Trigonal Sr2TiMoTe6 from first principles

Sr2TiMoTe6 was derived from Sr2TiVTe6 (P-3m1; itself made from BaTiS3 by substitution) by replacing V by Mo.

How was it computed?
Structure relaxed by PBEsol in the program VASP. Also run on that structure: r2SCAN (GPAW). Relaxed separately: the machine-learned potential MACE-MPA-0.

Computing times, on virtual CPUs of a shared server
Method | k-points | One run
PBEsol (VASP) | 5×5×6 | not given
r2SCAN (GPAW) | 5×5×6 | 11 min on 8 CPUs
MACE-MPA-0 | n/a | under 1 s on 1 CPU
One run is the wall time to compute the 10-atom cell from scratch, at fixed geometry with those k-points, plus any analysis of its bands, orbitals and charges, which differs between methods.

A machine-learned potential finds that this structure, once disturbed, distorts and gains at least 49 meV per atom. The density of states is a broadened average over interpolated bands, and can be 20% or more from the value at the Fermi level itself.

Where are the atoms?
Trigonal, P-3m1 (No. 164), with a = 7.530 Å, c = 5.882 Å
Ti 1b (0, 0, 1/2)
Mo 1a (0, 0, 0)
Sr 2d (2/3, 1/3, 0.245)
Te 6i (0.1785, 0.3570, 0.248)

What does the calculation predict?
Property | PBEsol | MACE-MPA-0 | r2SCAN
Formation energy (eV/atom) | −0.723 | −0.782 | n/a
Volume per atom (Å³) | 28.89 | 31.20 | n/a
Density of states at E_F (states/eV per atom) | 0.71 | n/a | 0.64

It has no band gap in PBEsol, and the states at the Fermi level are mainly Te p and Mo d.

What is known of its stability?
At 0 K, MACE-MPA-0 finds it unstable, with imaginary vibration at the zone centre (down to 46i cm⁻¹).